TlGa2AlAs4 (I-42m)

This crystal was modelled from InGa2AlSb4 (I-42m; itself made from GaSb by substitution) by replacing Sb by As, then replacing In by Tl.

Method
Our DFT code relaxed the cell in r2SCAN, with our DFT code's soft PAW datasets, plane waves to 500 eV, Gaussian smearing of 0.1 eV. A copy was also relaxed with the hybrid HSE06 (our DFT code) and PBEsol (our DFT code).

Computing times, on virtual CPUs of a shared AMD EPYC server
Method | k-points | One run
r2SCAN (our DFT code) | 8×8×8 | 2.2 min on 1 CPU
r2SCAN (VASP) | 8×8×8 | not given
PBEsol (our DFT code) | 8×8×8 | 82 s on 1 CPU
r2SCAN+SOC (our DFT code) | 8×8×8 | 1.9 min on 2 CPUs
revM06 (VASP) | 3×3×3 | not given
HSE06 (our DFT code) | 8×8×8 | 58 s on 16 CPUs
One run is the wall time to compute the 8-atom cell from scratch, at fixed geometry with those k-points, plus any analysis of its bands, orbitals and charges, which differs between methods. Semilocal runs correct the energies, forces and stresses of revM06 (VASP) for a coarse k-mesh, and a single run's time leaves them out.

Spin-orbit coupling is left out of the properties listed below, though the crystal holds Tl.

Structure
The crystal is tetragonal (I-42m). Its primitive cell in JSON:
{"lattice_angstrom": [[-2.9014, 2.9014, 5.8187], [2.9014, -2.9014, 5.8187], [2.9014, 2.9014, -5.8187]], "species": ["Al", "Ga", "Ga", "Tl", "As", "As", "As", "As"], "fractional": [[0.0, 0.0, 0.0], [0.75, 0.25, 0.5], [0.25, 0.75, 0.5], [0.5, 0.5, 0.0], [0.3649, 0.8983, 0.0], [0.8983, 0.3649, 0.0], [0.1017, 0.1017, 0.4666], [0.6351, 0.6351, 0.5334]]}

Stability
At 0 K, r2SCAN finds no imaginary vibration at the zone centre.

Properties
Method | Band gap (eV) | Formation energy (eV/atom) | Volume per atom (Å³) | Bulk modulus (GPa)
r2SCAN | 0.61 | −0.356 | 24.49 | n/a
HSE06 | 0.91 | −0.358 | 24.55 | 66
PBEsol | 0.13 | −0.213 | 24.35 | 63

In r2SCAN the gap is direct; the valence edge is mainly As p; the conduction edge is mainly As s and Ga s. revM06 typically makes a semiconductor's gap 1.3 eV too wide. The hybrid revM06 in the program VASP disagrees on the band gap, giving 2.40 eV.